Relaxed structures: In5P4As

A uniaxial stress strained In5P4As along [010]. Positive strain is tensile. Indices refer to the conventional cell of the ordered crystal (Imm2). On the cubic axes of the simpler crystal in which P and As aren't told apart, [010] is of the type <110>. The atoms and the rest of the lattice relaxed, so that the only stress is the imposed one.

In5P4As (Imm2), relaxed in PBE+D4 (CP2K):
{"group": "Imm2", "cell": {"a": 4.212, "b": 21.05, "c": 5.948}, "sites": [["As", "2b", 0, 0.5, 0.2491], ["In", "2a", 0, 0, 0.0131], ["In", "4d", 0, 0.1998, 0.9964], ["In", "4d", 0, 0.3967, 0.9968], ["P", "4d", 0, 0.1015, 0.2507], ["P", "4d", 0, 0.2985, 0.2499]]}

In5P4As (Imm2), -3% uniaxial strain along [010], relaxed in PBE (VASP):
{"group": "Imm2", "cell": {"a": 4.25, "b": 20.593, "c": 6.091}, "sites": [["As", "2b", 0, 0.5, 0.2521], ["In", "2a", 0, 0, 0.0106], ["In", "4d", 0, 0.1998, 0.9941], ["In", "4d", 0, 0.3968, 0.9944], ["P", "4d", 0, 0.1016, 0.2531], ["P", "4d", 0, 0.2985, 0.2521]]}

In5P4As (Imm2), -3% uniaxial strain along [010], relaxed in PBE+D4 (CP2K):
{"group": "Imm2", "cell": {"a": 4.213, "b": 20.42, "c": 6.045}, "sites": [["As", "2b", 0, 0.5, 0.252], ["In", "2a", 0, 0, 0.0105], ["In", "4d", 0, 0.1998, 0.9937], ["In", "4d", 0, 0.3968, 0.9943], ["P", "4d", 0, 0.1016, 0.2534], ["P", "4d", 0, 0.2984, 0.2523]]}

In5P4As (Imm2), -1.5% uniaxial strain along [010], relaxed in PBE (VASP):
{"group": "Imm2", "cell": {"a": 4.248, "b": 20.912, "c": 6.046}, "sites": [["As", "2b", 0, 0.5, 0.2506], ["In", "2a", 0, 0, 0.0117], ["In", "4d", 0, 0.1998, 0.9955], ["In", "4d", 0, 0.3967, 0.9956], ["P", "4d", 0, 0.1015, 0.2518], ["P", "4d", 0, 0.2985, 0.251]]}

In5P4As (Imm2), -1.5% uniaxial strain along [010], relaxed in PBE+D4 (CP2K):
{"group": "Imm2", "cell": {"a": 4.212, "b": 20.735, "c": 5.997}, "sites": [["As", "2b", 0, 0.5, 0.2504], ["In", "2a", 0, 0, 0.0116], ["In", "4d", 0, 0.1998, 0.9953], ["In", "4d", 0, 0.3967, 0.9956], ["P", "4d", 0, 0.1015, 0.2519], ["P", "4d", 0, 0.2985, 0.2512]]}

In5P4As (Imm2), +1.5% uniaxial strain along [010], relaxed in PBE (VASP):
{"group": "Imm2", "cell": {"a": 4.247, "b": 21.548, "c": 5.952}, "sites": [["As", "2b", 0, 0.5, 0.2478], ["In", "2a", 0, 0, 0.0139], ["In", "4d", 0, 0.1999, 0.9981], ["In", "4d", 0, 0.3967, 0.9978], ["P", "4d", 0, 0.1014, 0.2494], ["P", "4d", 0, 0.2986, 0.2488]]}

In5P4As (Imm2), +1.5% uniaxial strain along [010], relaxed in PBE+D4 (CP2K):
{"group": "Imm2", "cell": {"a": 4.212, "b": 21.367, "c": 5.896}, "sites": [["As", "2b", 0, 0.5, 0.2474], ["In", "2a", 0, 0, 0.014], ["In", "4d", 0, 0.1998, 0.998], ["In", "4d", 0, 0.3967, 0.9981], ["P", "4d", 0, 0.1014, 0.2493], ["P", "4d", 0, 0.2985, 0.2489]]}

In5P4As (Imm2), +3% uniaxial strain along [010], relaxed in PBE (VASP):
{"group": "Imm2", "cell": {"a": 4.247, "b": 21.867, "c": 5.903}, "sites": [["As", "2b", 0, 0.5, 0.2464], ["In", "2a", 0, 0, 0.0149], ["In", "4d", 0, 0.1999, 0.9993], ["In", "4d", 0, 0.3967, 0.9989], ["P", "4d", 0, 0.1014, 0.2482], ["P", "4d", 0, 0.2986, 0.2479]]}

In5P4As (Imm2), +3% uniaxial strain along [010], relaxed in PBE+D4 (CP2K):
{"group": "Imm2", "cell": {"a": 4.213, "b": 21.683, "c": 5.844}, "sites": [["As", "2b", 0, 0.5, 0.2458], ["In", "2a", 0, 0, 0.015], ["In", "4d", 0, 0.1998, 0.9995], ["In", "4d", 0, 0.3967, 0.9993], ["P", "4d", 0, 0.1014, 0.2481], ["P", "4d", 0, 0.2985, 0.2478]]}

In5P4As (Imm2), +3% uniaxial strain along [010], other dimensions held, relaxed in PBE (VASP):
{"group": "Imm2", "cell": {"a": 4.248, "b": 21.867, "c": 5.999}, "sites": [["As", "2b", 0, 0.5, 0.2468], ["In", "2a", 0, 0, 0.0147], ["In", "4d", 0, 0.1999, 0.9992], ["In", "4d", 0, 0.3967, 0.9988], ["P", "4d", 0, 0.1014, 0.2484], ["P", "4d", 0, 0.2986, 0.2479]]}

In5P4As (Imm2), +3% uniaxial strain along [010], other dimensions held, relaxed in PBE+D4 (CP2K):
{"group": "Imm2", "cell": {"a": 4.212, "b": 21.683, "c": 5.948}, "sites": [["As", "2b", 0, 0.5, 0.7537], ["In", "2a", 0, 0, 0.9853], ["In", "4d", 0, 0.1998, 0.0007], ["In", "4d", 0, 0.3967, 0.0009], ["P", "4d", 0, 0.1014, 0.7518], ["P", "4d", 0, 0.2985, 0.7522]]}
